Relaxed structures: LaAlO3

The amount of Ni in LaAlO3 was varied, by putting it in place of one Al atom in cells of 70, 40 and 20 atoms. In each cell the atoms and the lattice relaxed.

Ni substituting for Al in LaAlO3 (R-3c), 7.14% Ni, spin-polarized, relaxed in r2SCAN (our DFT code):
{"group": "R-3", "cell": {"a": 14.224, "c": 13.116}, "sites": [["Al", "3b", 0, 0, 0.5], ["Al", "18f", 0.0476, 0.8097, 0.6669], ["Al", "18f", 0.048, 0.8081, 0.1679], ["La", "6c", 0, 0, 0.2482], ["La", "18f", 0.0471, 0.81, 0.9172], ["La", "18f", 0.0473, 0.8099, 0.4167], ["Ni", "3a", 0, 0, 0], ["O", "18f", 0.0083, 0.8925, 0.0847], ["O", "18f", 0.0088, 0.4955, 0.7502], ["O", "18f", 0.0187, 0.3905, 0.5829], ["O", "18f", 0.0289, 0.4188, 0.083], ["O", "18f", 0.0371, 0.9136, 0.5834], ["O", "18f", 0.067, 0.2006, 0.2498], ["O", "18f", 0.0758, 0.2284, 0.7495]]}

Ni substituting for Al in LaAlO3 (R-3c), 7.14% Ni, spin-polarized, relaxed in PBEsol (our DFT code):
{"group": "R-3", "cell": {"a": 14.179, "c": 13.048}, "sites": [["Al", "3b", 0, 0, 0.5], ["Al", "18f", 0.0476, 0.8097, 0.667], ["Al", "18f", 0.0481, 0.8082, 0.1678], ["La", "6c", 0, 0, 0.2477], ["La", "18f", 0.047, 0.8099, 0.9173], ["La", "18f", 0.0472, 0.8099, 0.4166], ["Ni", "3a", 0, 0, 0], ["O", "18f", 0.0059, 0.8912, 0.0844], ["O", "18f", 0.0102, 0.4949, 0.75], ["O", "18f", 0.0181, 0.3885, 0.5829], ["O", "18f", 0.0297, 0.421, 0.0829], ["O", "18f", 0.0392, 0.915, 0.5834], ["O", "18f", 0.0662, 0.1985, 0.2497], ["O", "18f", 0.0764, 0.2303, 0.7496]]}

Ni substituting for Al in LaAlO3 (R-3c), 12.5% Ni, spin-polarized, relaxed in r2SCAN (our DFT code):
{"group": "R-3", "cell": {"a": 10.764, "c": 13.121}, "sites": [["Al", "3b", 0, 0, 0.5], ["Al", "9d", 0, 0.5, 0.5], ["Al", "9e", 0, 0.5, 0], ["La", "6c", 0, 0, 0.2483], ["La", "18f", 0.0007, 0.5006, 0.2505], ["Ni", "3a", 0, 0, 0], ["O", "18f", 0.0011, 0.2339, 0.2488], ["O", "18f", 0.0013, 0.2672, 0.7487], ["O", "18f", 0.0637, 0.1691, 0.9153], ["O", "18f", 0.0684, 0.9016, 0.4167]]}

Ni substituting for Al in LaAlO3 (R-3c), 12.5% Ni, spin-polarized, relaxed in PBEsol (our DFT code):
{"group": "R-3", "cell": {"a": 10.728, "c": 13.047}, "sites": [["Al", "3b", 0, 0, 0.5], ["Al", "9d", 0, 0.5, 0.5], ["Al", "9e", 0, 0.5, 0], ["La", "6c", 0, 0, 0.2477], ["La", "18f", 0.001, 0.5009, 0.2506], ["Ni", "3a", 0, 0, 0], ["O", "18f", 0.001, 0.2317, 0.2487], ["O", "18f", 0.0015, 0.2693, 0.7487], ["O", "18f", 0.0607, 0.1684, 0.9156], ["O", "18f", 0.0663, 0.8994, 0.4167]]}

Ni substituting for Al in LaAlO3 (R-3c), 25% Ni, spin-polarized, relaxed in r2SCAN (our DFT code):
{"group": "R-3", "cell": {"a": 5.387, "c": 26.289}, "sites": [["Al", "3b", 0, 0, 0.5], ["Al", "6c", 0, 0, 0.2479], ["La", "6c", 0, 0, 0.1238], ["La", "6c", 0, 0, 0.3737], ["Ni", "3a", 0, 0, 0], ["O", "18f", 0, 0.5334, 0.1253], ["O", "18f", 0.0058, 0.4667, 0.3757]]}

Ni substituting for Al in LaAlO3 (R-3c), 25% Ni, spin-polarized, relaxed in PBEsol (our DFT code):
{"group": "R-3", "cell": {"a": 5.369, "c": 26.119}, "sites": [["Al", "3b", 0, 0, 0.5], ["Al", "6c", 0, 0, 0.248], ["La", "6c", 0, 0, 0.1236], ["La", "6c", 0, 0, 0.3736], ["Ni", "3a", 0, 0, 0], ["O", "18f", 0.0001, 0.4621, 0.1253], ["O", "18f", 0.0049, 0.5435, 0.3755]]}

Ni substituting for Al in LaAlO3 (R-3c), 25% Ni, spin-polarized, relaxed in WC (Quantum ESPRESSO):
{"group": "R-3", "cell": {"a": 5.381, "c": 26.166}, "sites": [["Al", "3b", 0, 0, 0.5], ["Al", "6c", 0, 0, 0.248], ["La", "6c", 0, 0, 0.1236], ["La", "6c", 0, 0, 0.3736], ["Ni", "3a", 0, 0, 0], ["O", "18f", 0.0001, 0.5382, 0.1253], ["O", "18f", 0.005, 0.4612, 0.3755]]}
